Relaxed structures: CdGeAs2

In CdGeAs2, every Ge atom was replaced by Si, Sn or Pb. Each began in the structure of CdGeAs2, and the atoms and the lattice relaxed within its symmetry.

CdGeAs2 (I-42d), relaxed in AM05 (VASP):
{"group": "I-42d", "cell": {"a": 5.965, "c": 11.372}, "sites": [["As", "8d", 0.225, 0.25, 0.125], ["Cd", "4b", 0, 0, 0.5], ["Ge", "4a", 0, 0, 0]]}

CdPbAs2 (I-42d), relaxed in AM05 (VASP):
{"group": "I-42d", "cell": {"a": 6.202, "c": 12.425}, "sites": [["As", "8d", 0.2382, 0.25, 0.625], ["Cd", "4b", 0, 0, 0.5], ["Pb", "4a", 0, 0, 0]]}

CdPbAs2 (I-42d), relaxed in r2SCAN+rVV10+SOC (our DFT code):
{"group": "I-42d", "cell": {"a": 6.176, "c": 12.328}, "sites": [["As", "8d", 0.2412, 0.25, 0.625], ["Cd", "4b", 0, 0, 0.5], ["Pb", "4a", 0, 0, 0]]}

CdPbAs2 (I-42d), relaxed in optB88-vdW (CP2K):
{"group": "I-42d", "cell": {"a": 6.316, "c": 12.615}, "sites": [["As", "8d", 0.241, 0.25, 0.625], ["Cd", "4b", 0, 0, 0.5], ["Pb", "4a", 0, 0, 0]]}

CdPbAs2 (I-42d), held on the lattice of CdGeAs2, relaxed in r2SCAN (our DFT code):
{"group": "I-42d", "cell": {"a": 5.981, "c": 11.298}, "sites": [["As", "8d", 0.2396, 0.25, 0.625], ["Cd", "4b", 0, 0, 0.5], ["Pb", "4a", 0, 0, 0]]}

CdPbAs2 (I-42d), held on the lattice of CdGeAs2, relaxed in PBEsol (our DFT code):
{"group": "I-42d", "cell": {"a": 5.944, "c": 11.308}, "sites": [["As", "8d", 0.2372, 0.25, 0.625], ["Cd", "4b", 0, 0, 0.5], ["Pb", "4a", 0, 0, 0]]}

CdPbAs2 (I-42d), held on the lattice of CdGeAs2, relaxed in AM05 (VASP):
{"group": "I-42d", "cell": {"a": 5.962, "c": 11.371}, "sites": [["As", "8d", 0.2366, 0.25, 0.625], ["Cd", "4b", 0, 0, 0.5], ["Pb", "4a", 0, 0, 0]]}
